HfRh4Zn2Ga (P4/mmm)

The starting structure is a calculated one from the Open Quantum Materials Database.

The geometry is from r2SCAN (our DFT code, 500 eV cutoff) under symmetry constraints. Values from the hybrid HSE06 (our DFT code) and PBEsol (our DFT code) follow a separate relaxation.

Computing times, on virtual CPUs of a shared AMD EPYC server
Method | k-points | One run
r2SCAN (our DFT code) | 8×8×6 | 48 s on 1 CPU
PBEsol (our DFT code) | 8×8×6 | 34 s on 1 CPU
TM (VASP) | 8×8×6 | not given
SCAN (VASP) | 8×8×6 | not given
HSE06 (our DFT code) | 7×7×5 | 49 s on 6 CPUs
PBEsol+DMFT (w2dynamics) | 10×10×6 | not given
One run is the wall time to compute the 8-atom cell from scratch, at fixed geometry with those k-points, plus any analysis of its bands, orbitals and charges, which differs between methods. DMFT's k-points and times are for primitive cells, which can have fewer atoms, and one run covers its bands and all the iterations of its loop.

The resistivity is only the part that phonons cause in a perfect, ordered crystal, by the Boltzmann equation with harmonic phonons and no thermal expansion. In tests, half of 74 compounds measured 1.1 to 2 times r2SCAN's value, or 1.2 to 2.1 times PBEsol's, in part from their defects. A quarter measured more, carbides often several times as much, and a few about a third less than was computed. Spin-orbit coupling is left out, and can matter with Hf: in tests with Ta, W, Re, Ir and Pt, leaving it out put the resistivity 4 to 36% low. The mean over directions is the inverse of the mean conductivity, and is near a polycrystal's value. HSE06 tends to make a metal's bands too wide and its moments too large, so a GGA is often nearer to measurement.

The crystal is tetragonal (P4/mmm). Its primitive cell in extended XYZ format, in Å:
8
Lattice="4.2916 0 0 0 4.2916 0 0 0 6.1647" pbc="T T T"
Zn 0 0 3.082
Zn 2.146 2.146 0
Ga 2.146 2.146 3.082
Rh 0 2.146 1.615
Rh 0 2.146 4.55
Rh 2.146 0 1.615
Rh 2.146 0 4.55
Hf 0 0 0

At 0 K, r2SCAN finds no imaginary vibration in a supercell of 144 atoms.

Property | Method and value
Formation energy (eV/atom) | r2SCAN gives −0.810, HSE06 gives −0.970, PBEsol gives −0.750
Volume per atom (Å³) | r2SCAN gives 14.19, HSE06 gives 14.22, PBEsol gives 14.01
Resistivity from phonons at 300 K (mean over directions), in μΩ cm | r2SCAN gives 7.76, PBEsol gives 8.09
Bulk modulus (GPa) | HSE06 gives 200, PBEsol gives 208

It has no band gap in r2SCAN, and the states at the Fermi level are mainly Rh d. It has none in HSE06 either. Dynamical mean-field theory (PBEsol+DMFT in w2dynamics; U = 4.5 eV and J = 0.67 eV on Rh d) describes the paramagnet at 600 K. Such results depend on U and J. The paramagnet is a Fermi liquid. It has a mass enhancement of 1.1 and no large unscreened d moment.